Relaxed structures: In5As4Sb

In In5As4Sb, every In atom was replaced by Al or Ga. Each began in the structure of In5As4Sb, and the atoms and the lattice relaxed within its symmetry.

In5As4Sb (I-4), relaxed in LDA (CP2K):
{"group": "I-4", "cell": {"a": 9.687, "c": 6.133}, "sites": [["As", "8g", 0.1, 0.8036, 0.7506], ["In", "2b", 0, 0, 0.5], ["In", "8g", 0.1044, 0.2925, 0.9853], ["Sb", "2c", 0, 0.5, 0.25]]}

Ga5As4Sb (I-4), relaxed in PBEsol (our DFT code):
{"group": "I-4", "cell": {"a": 9.086, "c": 5.75}, "sites": [["As", "8g", 0.1, 0.8038, 0.7508], ["Ga", "2b", 0, 0, 0.5], ["Ga", "8g", 0.1048, 0.2914, 0.9839], ["Sb", "2c", 0, 0.5, 0.25]]}

Ga5As4Sb (I-4), relaxed in LDA (CP2K):
{"group": "I-4", "cell": {"a": 9.023, "c": 5.709}, "sites": [["As", "8g", 0.1, 0.8037, 0.7507], ["Ga", "2b", 0, 0, 0.5], ["Ga", "8g", 0.1046, 0.2918, 0.9846], ["Sb", "2c", 0, 0.5, 0.25]]}

Ga5As4Sb (I-4), held on the lattice of In5As4Sb, relaxed in r2SCAN (our DFT code):
{"group": "I-4", "cell": {"a": 9.795, "c": 6.2}, "sites": [["As", "8g", 0.0997, 0.8027, 0.7515], ["Ga", "2b", 0, 0, 0.5], ["Ga", "8g", 0.1037, 0.2916, 0.9868], ["Sb", "2c", 0, 0.5, 0.25]]}

Ga5As4Sb (I-4), held on the lattice of In5As4Sb, relaxed in PBEsol (our DFT code):
{"group": "I-4", "cell": {"a": 9.754, "c": 6.177}, "sites": [["As", "8g", 0.0997, 0.8027, 0.7514], ["Ga", "2b", 0, 0, 0.5], ["Ga", "8g", 0.1038, 0.2915, 0.9866], ["Sb", "2c", 0, 0.5, 0.25]]}
